Relaxed structures: RuCoAl2

A uniaxial stress strained RuCoAl2 along [110]. Positive strain is tensile. Indices refer to the conventional cell of the ordered crystal (P4/mmm). On the cubic axes of the simpler crystal in which Ru and Co aren't told apart, [110] is of the type <100>. The atoms and the rest of the lattice relaxed, so that the only stress is the imposed one.

RuCoAl2 (P4/mmm), -1% uniaxial strain along [110], relaxed in PBEsol (GPAW):
{"group": "Cmmm", "cell": {"a": 5.74, "b": 5.814, "c": 2.958}, "sites": [["Al", "4e", 0.25, 0.25, 0], ["Co", "2c", 0, 0.5, 0.5], ["Ru", "2d", 0, 0, 0.5]]}

RuCoAl2 (P4/mmm), +1% uniaxial strain along [110], relaxed in PBEsol (GPAW):
{"group": "Cmmm", "cell": {"a": 5.781, "b": 5.856, "c": 2.941}, "sites": [["Al", "4e", 0.25, 0.25, 0], ["Co", "2c", 0, 0.5, 0.5], ["Ru", "2d", 0, 0, 0.5]]}

RuCoAl2 (P4/mmm), +2% uniaxial strain along [110], relaxed in PBEsol (GPAW):
{"group": "Cmmm", "cell": {"a": 5.765, "b": 5.914, "c": 2.932}, "sites": [["Al", "4e", 0.25, 0.25, 0], ["Co", "2c", 0, 0.5, 0.5], ["Ru", "2d", 0, 0, 0.5]]}

RuCoAl2 (P4/mmm), +2% uniaxial strain along [110], other dimensions held, relaxed in PBEsol (GPAW):
{"group": "Cmmm", "cell": {"a": 5.798, "b": 5.914, "c": 2.95}, "sites": [["Al", "4e", 0.25, 0.25, 0], ["Co", "2c", 0, 0.5, 0.5], ["Ru", "2d", 0, 0, 0.5]]}
